Computed properties of Mn2CoSi (I4/mmm)

Mn2CoSi was modelled from Mn2FeSi (I4/mmm) by replacing Fe by Co.

PBEsol: plane-wave DFT (VASP), gave the structure
LDA: plane-wave DFT (our DFT code), relaxed for itself

Computing times, on virtual CPUs of a shared AMD EPYC server
Method | k-points | One run
PBEsol (VASP) | 10×10×10 | not given
LDA (our DFT code) | 10×10×10 | 51 s on 1 CPU
MGGAC (VASP) | 10×10×10 | not given
r2SCAN (our DFT code) | 10×10×10 | 76 s on 1 CPU
PBEsol+DMFT (w2dynamics) | 12×12×12 | not given
One run is the wall time to compute the 8-atom cell from scratch, at fixed geometry with those k-points, plus any analysis of its bands, orbitals and charges, which differs between methods. DMFT's k-points and times are for primitive cells, which can have fewer atoms, and one run covers its bands and all the iterations of its loop.

The formation energy's elemental references include antiferromagnetic fcc Mn. The anisotropy is the energy with the spins across an axis, as a mean over such directions, less that with them along it. Here that axis is the crystal's main axis of symmetry. It is the spin-orbit part alone, with no dipolar or shape energy, for a perfectly ordered crystal at 0 K, from the magnetic force theorem on a finer k-mesh than the one listed (in the first method, 17×17×17). In tests on 17 metals, PBEsol gave the measured sign for 16, but came within a factor of two for only 10. Bulk Mn2CoSi was computed with parallel spins. At its relaxed geometry under PBEsol, one antiparallel start ends about 45 meV per magnetic atom higher, and no other order was tried.

Property | Method and value
Formation energy (eV/atom) | LDA gives −0.360
Spin moment per atom (μB) | LDA gives 0.75
Volume per atom (Å³) | LDA gives 10.41
Magnetocrystalline anisotropy (positive for an easy axis), in meV/atom | LDA gives −0.041

The machine-learned potential SevenNet-l3i5 disagrees on the volume per atom, giving 11.21 Å³. The hybrid HISS in our DFT code has no result, as its electronic state failed the program's own checks. The hybrid HSE06 in our DFT code has no result, as its electronic state failed the program's own checks. Dynamical mean-field theory (PBEsol+DMFT in w2dynamics; U = 7.3 eV and J = 0.88 eV on Co d; U = 6 eV and J = 0.76 eV on Mn d) describes the paramagnet at 600 K. Such results depend on U and J. The paramagnet is a bad metal, in which d electrons of Mn scatter too strongly to form quasiparticles, so it has no mass enhancement. It has unscreened d moments of up to 2.7 μB.

At 0 K, PBEsol in our DFT code finds no imaginary vibration at the zone centre.

The crystal is tetragonal (I4/mmm). Its primitive cell in extended XYZ format, in Å:
8
Lattice="0 -3.9219 0 -3.9219 0 0 1.961 -1.961 -5.5995" pbc="T T T"
Si -1.961 -1.961 -1.448
Si 0 -3.922 -4.151
Mn 0 -1.961 0
Mn -1.961 0 0
Mn -1.961 -1.961 -4.222
Mn 0 -3.922 -1.378
Co -1.961 -3.922 -2.8
Co 0 -1.961 -2.8